Li6SiWTe8 (P-42m)

Li6SiWTe8 was built from Li6GeWS8 (P-42m; itself made from Li3NbS4 by substitution) by replacing Ge by Si, then replacing S by Te.

How was it computed?
The geometry is from PBE (420 eV cutoff) under symmetry constraints. Single-point runs followed with the hybrid HSE06. Values from the machine-learned potential PET-OMAD-S follow a separate relaxation.

Computing times, on virtual CPUs of a shared Intel Xeon (Granite Rapids) server
Method | k-points | One run
PBE | 4×4×2 | 2.7 min on 1 CPU
r2SCAN | 4×4×2 | 94 s on 1 CPU
HSE06 | 2×2×1 | 8.2 min on 1 CPU
PET-OMAD-S | n/a | under 1 s on 1 CPU
One run is the wall time to compute the 16-atom cell from scratch, at fixed geometry with those k-points, plus any analysis of its bands, orbitals and charges, which differs between methods.

Spin-orbit coupling is left out of the properties listed below, though the crystal holds Te and W.

Where are the atoms?
The crystal is tetragonal (P-42m). Its primitive cell in extended XYZ format, in Å:
16
Lattice="0 -6.6707 0 6.6707 0 0 0 0 13.1435" pbc="T T T"
Li 3.335 0 0
Li 0 -3.335 0
Li 0 0 3.463
Li 3.335 0 6.572
Li 0 -3.335 6.572
Li 0 0 9.68
Te 5.194 -5.194 1.503
Te 1.477 -1.477 1.503
Te 1.478 -5.193 5.109
Te 5.193 -1.478 5.109
Te 5.193 -5.193 8.035
Te 1.478 -1.478 8.035
Te 1.477 -5.194 11.64
Te 5.194 -1.477 11.64
Si 0 0 6.572
W 0 0 0

Si has 4 Te at 2.55 Å.

What does the calculation predict?
Property | Method and value
Band gap (eV) | PBE gives 0.00, HSE06 gives 0.13
Formation energy (eV/atom) | PBE gives −0.497
Volume per atom (Å³) | PBE gives 36.55, PET-OMAD-S gives 34.99

It has no band gap in PBE.

What is known of its stability?
At 0 K, PET-OMAD-S finds it unstable, with imaginary vibration at the zone centre (down to 27i cm⁻¹).